Relaxed structures: TiPtSiGe

Films of TiPtSiGe with (100) faces were cut to different thicknesses. Each has the bulk's composition, and bare surfaces. Indices refer to the conventional cell of the ordered crystal (Pmn21). The in-plane lattice was held at the bulk's, and all atoms relaxed.

The (100) surface of TiPtSiGe (Pmn21), 3.7 Å film, relaxed in PBE (VASP):
8
Lattice="5.6426 0 0 0 6.3115 0 0 0 14.8289" pbc="T T F"
Ge 3.53 5.875 6.313
Ti 1.523 1.248 6.538
Si 0.36 3.45 6.75
Pt 4.127 2.05 7.05
Pt 1.516 5.206 7.778
Si 5.283 0.294 8.079
Ti 4.12 4.403 8.291
Ge 2.113 2.72 8.516

The (100) surface of TiPtSiGe (Pmn21), 5.5 Å film, relaxed in PBE (VASP):
12
Lattice="5.6426 0 0 0 6.3115 0 0 0 16.6578" pbc="T T F"
Si 0.587 3.593 6.505
Ge 3.297 5.789 6.518
Ti 1.3 1.171 6.588
Pt 4.317 2.007 6.67
Si 4.965 0.475 8.329
Ge 2.295 2.729 8.329
Ti 4.385 4.269 8.329
Pt 1.308 5.276 8.329
Pt 4.317 2.007 9.987
Ti 1.3 1.171 10.07
Ge 3.297 5.789 10.139
Si 0.587 3.593 10.153

The (100) surface of TiPtSiGe (Pmn21), 7.3 Å film, relaxed in PBE (VASP):
16
Lattice="5.6426 0 0 0 6.3115 0 0 0 18.4868" pbc="T T F"
Si 0.613 3.546 6.489
Ge 3.425 5.852 6.502
Ti 1.367 1.159 6.563
Pt 4.318 2.018 6.751
Ti 4.4 4.26 8.246
Pt 1.379 5.224 8.171
Si 5.073 0.493 8.374
Ge 2.311 2.694 8.385
Si 0.569 3.649 10.112
Ge 3.332 5.85 10.101
Ti 1.243 1.105 10.24
Pt 4.264 2.068 10.316
Pt 1.324 5.174 11.735
Ti 4.276 4.315 11.924
Si 5.029 0.39 11.998
Ge 2.217 2.696 11.985
